Relaxed structures: Ga2AlBN4

In Ga2AlBN4, every N atom was replaced by P or As. Each began in the structure of Ga2AlBN4, and the atoms and the lattice relaxed within its symmetry.

Ga2AlBN4 (P3m1), unstable to distortion according to a learned potential, relaxed in PBEsol (VASP):
{"group": "P3m1", "cell": {"a": 3.03, "c": 9.863}, "sites": [["Al", "1c", "2/3", "1/3", 0.4814], ["B", "1a", 0, 0, 0.2646], ["Ga", "1a", 0, 0, 0.7463], ["Ga", "1c", "2/3", "1/3", 0.0153], ["N", "1a", 0, 0, 0.4175], ["N", "1a", 0, 0, 0.9412], ["N", "1c", "2/3", "1/3", 0.2127], ["N", "1c", "2/3", "1/3", 0.6711]]}

Ga2AlBP4 (P3m1), relaxed in PBEsol (VASP):
{"group": "P3m1", "cell": {"a": 3.673, "c": 12.319}, "sites": [["Al", "1c", "2/3", "1/3", 0.4894], ["B", "1a", 0, 0, 0.2536], ["Ga", "1a", 0, 0, 0.7523], ["Ga", "1c", "2/3", "1/3", 0.0132], ["P", "1a", 0, 0, 0.4148], ["P", "1a", 0, 0, 0.9419], ["P", "1c", "2/3", "1/3", 0.2044], ["P", "1c", "2/3", "1/3", 0.6804]]}
